Computed properties of KNa3O2 (Pn-3m)

This crystal was modelled from Na2O (Fm-3m) by replacing 25% of the Na by K in an ordered pattern.

Method
The geometry is from PBEsol (VASP, 520 eV cutoff) under symmetry constraints. Single-point runs followed with the hybrid HSE06 (VASP). Values from the machine-learned potential PET-OMAD-S follow a separate relaxation.

Computing times, on virtual CPUs of a shared server
Method | k-points | One run
PBEsol (VASP) | 4×4×4 | 38 s on 1 CPU
SCAN (VASP) | 4×4×4 | 1.8 min on 2 CPUs
HSE06 (VASP) | 3×3×3 | 2.9 min on 4 CPUs
PET-OMAD-S | n/a | under 1 s on 1 CPU
One run is the wall time to compute the 12-atom cell from scratch, at fixed geometry with those k-points, plus any analysis of its bands, orbitals and charges, which differs between methods.

The thermal expansion is from quasi-harmonic theory to first order, for the perfect crystal. Against 85 measured crystals, PBEsol's mean coefficient was typically 8% off in insulators and 12% in metals, mostly too low, and one time in ten a quarter off or more. The phonons were computed in supercells, with k-meshes of their own. The learned potential's expansion is only a rough guide: typically 10% off PBEsol's, and at times a third or more.

Structure
Cubic, Pn-3m (No. 224, origin choice 1), with a = 5.801 Å
O 4c (1/4, 1/4, 3/4)
Na 6d (0, 0, 1/2)
K 2a (0, 0, 0)

Stability
At 0 K, PBEsol finds no imaginary vibration at the zone centre, though PBE in the program GPAW finds a vibration that is very soft or unstable. Its PBEsol energy of mixing from Na2O and K2O in the Fm-3m structure is +71 meV/atom.

Properties
Method | Band gap (eV) | Formation energy (eV/atom) | Volume per atom (Å³) | Mean linear thermal expansion coefficient at 300 K (10⁻⁶/K)
PBEsol | 1.51 | −1.129 | 16.27 | 33.1
HSE06 | 2.97 | n/a | n/a | n/a
PET-OMAD-S | n/a | n/a | 16.28 | 27.6

In PBEsol the gap is direct in this ordered cell; the valence edge is mainly O p.